Magnetic moments of CaCrB3O7 (Cmme)

The starting structure is that of CaAlB3O7 (Cmme), with Al replaced by Cr.

VASP relaxed the atoms and the lattice in PBE+U, with PBE PAW potentials (B, O, Ca_pv, Cr_pv), a 520 eV cutoff, Gaussian smearing of 0.05 eV, U = 3.7 eV on Cr d and 4×4×5 k-points along the computed cell's own vectors. r2SCAN was run once at that geometry, with no U, from the same starting spins. Its potential for Cr has the 3p shell in the core. The spins are collinear and spin–orbit coupling is left out, so no moment has an orbital part. An atom's moment is the part within a sphere round it, so the atoms' moments needn't add up to the cell's. In a test, such moments on V to Ni lay typically 0.2 to 0.4 μB from measured ordered moments. In a test, a search of spin orders like the one below ended with antiparallel spins for three in four known antiferromagnets, and with parallel ones for seven in eight ferromagnets.

Computing times, on virtual CPUs of a shared Intel Xeon server
Method | k-points | Work | Runs | Total CPU time
PBE+U (VASP) | 4×4×5 | 1 cell of 24 atoms, relaxed | 3 | 48 min
r2SCAN (VASP) | 4×4×5 | 1 cell of 24 atoms, fixed geometry | 1 | 36 min
A total includes any relaxation, mostly from another method's geometry, and further runs for band edges, spin states, other properties or references, whose cells and meshes can differ.

The PBE+U formation energy is against the pure elements, each relaxed by the same method but with no U on Cr. It includes the fitted corrections of Wang et al. (2021) that the Materials Project uses: −0.687 eV for each O and −1.999 eV for each Cr. In a test on known compounds, such values lay typically 0.05 eV per atom from measured enthalpies, and over 0.18 in one case of ten. It doesn't show whether the crystal is stable against other compounds.

Property | Method and value
Net spin moment of the 24-atom cell | PBE+U gives 6.00 μB, r2SCAN gives 6.00 μB
Formation energy | PBE+U gives −2.918 eV/atom
Volume | PBE+U gives 9.05 Å³ per atom

In PBE+U the state given has parallel spins, and a gap at the computed k-points. Its spins started with sizes of 4 μB on Cr. The crystal was first relaxed from a start with parallel spins, and one other pattern of signs was then tried at that geometry. The first state is the one given. The other had antiparallel spins that cancel, and lay within 1 meV per atom of Cr of it, above or below. So small a difference leaves the true order open. The relaxation kept the symmetry of the atoms and their starting spins. Any distortions of under 0.02 Å were then averaged out.

The crystal is orthorhombic, Cmme (No. 67), with a = 7.999 Å, b = 11.947 Å, c = 4.546 Å. These and the sites are of the conventional cell, and the computed one has 24 atoms.

Element | Site | Position | Spin moment in PBE+U (μB) | Spin moment in r2SCAN (μB)
B | 8m | 0, 0.1388, 0.4581 | 0.01 | 0.01
B | 4b | 1/4, 0, 1/2 | 0.01 | 0.01
O | 8m | 0, 0.6380, 0.2335 | 0.00 | 0.01
O | 16o | 0.1477, 0.0745, 0.3093 | −0.02 | −0.01
O | 4g | 0, 1/4, 0.3237 | 0.00 | 0.00
Ca | 4e | 1/4, 1/4, 0 | 0.00 | 0.00
Cr | 4c | 0, 0, 0 | 2.95 | 2.89